Computed properties of ZnHgSe2 (Cmmm)

ZnHgSe2 was derived from HgSe (P42/mnm) by replacing 50% of the Hg by Zn in an ordered pattern.

How was it computed?
r2SCAN: meta-GGA DFT (our DFT code), gave the structure
G0W0@HSE06: many-body GW (VASP), at the r2SCAN geometry
PBEsol: plane-wave DFT (our DFT code), relaxed for itself

Computing times, on virtual CPUs of a shared AMD EPYC server
Method | k-points | One run
r2SCAN (our DFT code) | 3×3×6 | 51 s on 1 CPU
r2SCAN (GPAW) | 3×3×6 | not given
PBEsol (our DFT code) | 3×3×6 | 22 s on 1 CPU
r2SCAN+D3(BJ) (GPAW) | 3×3×6 | not given
r2SCANh (VASP) | 2×2×3 | not given
HSE06 (VASP) | 2×2×3 | not given
G0W0@HSE06 (VASP) | 2×2×4 | not given
One run is the wall time to compute the 8-atom cell from scratch, at fixed geometry with those k-points, plus any analysis of its bands, orbitals and charges, which differs between methods.

The G0W0@HSE06 gap is rough, as its basis and k-mesh aren't fully converged. Spin-orbit coupling is left out of the properties listed below, though the crystal holds Hg.

What does the calculation predict?
Band gap (eV): r2SCAN gives 0.46, G0W0@HSE06 gives 1.21, PBEsol gives 0.00
Formation energy (eV/atom): r2SCAN gives −0.490, PBEsol gives −0.380
Volume per atom (Å³): r2SCAN gives 27.34, PBEsol gives 26.83
Harmonic-mean electron mass (m_e): r2SCAN gives 0.053
Harmonic-mean hole mass (m_e): r2SCAN gives 0.13

In r2SCAN the gap is direct; the valence edge is mainly Se p; the conduction edge is mainly Hg s, Se s and Zn s.

What is known of its stability?
At 0 K, r2SCAN finds a vibration that is very soft or unstable. Its r2SCAN energy of mixing from HgSe and ZnSe in the P42/mnm structure is +16 meV/atom.

Where are the atoms?
data_ZnHgSe2
_symmetry_space_group_name_H-M 'Cmmm'
_symmetry_Int_Tables_number 65
_cell_length_a 9.834
_cell_length_b 10.662
_cell_length_c 4.172
_cell_angle_alpha 90
_cell_angle_beta 90
_cell_angle_gamma 90
loop_
_atom_site_label
_atom_site_fract_x
_atom_site_fract_y
_atom_site_fract_z
Se1 0 0.1697 0
Se2 0.3049 0 0.5
Zn1 0.1736 0 0
Hg1 0 0.3199 0.5

Zn has 4 Se at 2.45 to 2.49 Å; Hg has 4 Se at 2.63 to 2.71 Å.